Crystal record: BaAg2SnTe4 (I222)

This crystal was derived from BaAg2SnS4 (I222) by replacing S by Te.

Method
We optimised the atoms and lattice with plane-wave r2SCAN in our DFT code, keeping the symmetry. For comparison we relaxed it with PBEsol (our DFT code), the machine-learned potential SevenNet-0 and r2SCAN+D3(BJ) (our DFT code).

Computing times, on virtual CPUs of a shared AMD EPYC server
Method | k-points | One run
r2SCAN (our DFT code) | 5×5×5 | 2.2 min on 1 CPU
PBEsol (our DFT code) | 5×5×5 | 62 s on 1 CPU
r2SCAN+D3(BJ) (our DFT code) | 5×5×5 | 71 s on 1 CPU
OFR2 (VASP) | 5×5×5 | not given
HSE06 (our DFT code) | 5×5×5 | 1.9 min on 6 CPUs
HISS (our DFT code) | 5×5×5 | 1.9 min on 6 CPUs
SevenNet-0 | n/a | under 1 s on 1 CPU
One run is the wall time to compute the 8-atom cell from scratch, at fixed geometry with those k-points, plus any analysis of its bands, orbitals and charges, which differs between methods.

Structure
data_BaAg2SnTe4
_symmetry_space_group_name_H-M 'I222'
_symmetry_Int_Tables_number 23
_cell_length_a 7.595
_cell_length_b 8.241
_cell_length_c 8.915
_cell_angle_alpha 90
_cell_angle_beta 90
_cell_angle_gamma 90
loop_
_atom_site_label
_atom_site_fract_x
_atom_site_fract_y
_atom_site_fract_z
Te1 0.2123 0.306 0.1774
Ag1 0 0 0.3332
Sn1 0 0.5 0
Ba1 0.5 0 0

Ba has 8 Te at 3.66 to 3.69 Å; Sn has 4 Te at 2.77 Å.

Properties
Property | Method and value
Formation energy (eV/atom) | r2SCAN gives −0.656, PBEsol gives −0.501, SevenNet-0 gives −0.597, r2SCAN+D3(BJ) gives −0.632
Volume per atom (Å³) | r2SCAN gives 34.87, PBEsol gives 32.40, SevenNet-0 gives 34.54, r2SCAN+D3(BJ) gives 33.67
Bulk modulus (GPa) | SevenNet-0 gives 24
Shear modulus (GPa) | SevenNet-0 gives 8
Debye temperature from elasticity (K) | SevenNet-0 gives 121
Highest TO phonon at Γ (cm⁻¹) | r2SCAN gives 186, PBEsol gives 181, SevenNet-0 gives 150

It has no band gap in r2SCAN.

Stability
At 0 K, r2SCAN finds a vibration that is very soft or unstable, though local-orbital optB88-vdW in the program CP2K finds no imaginary vibration at the zone centre.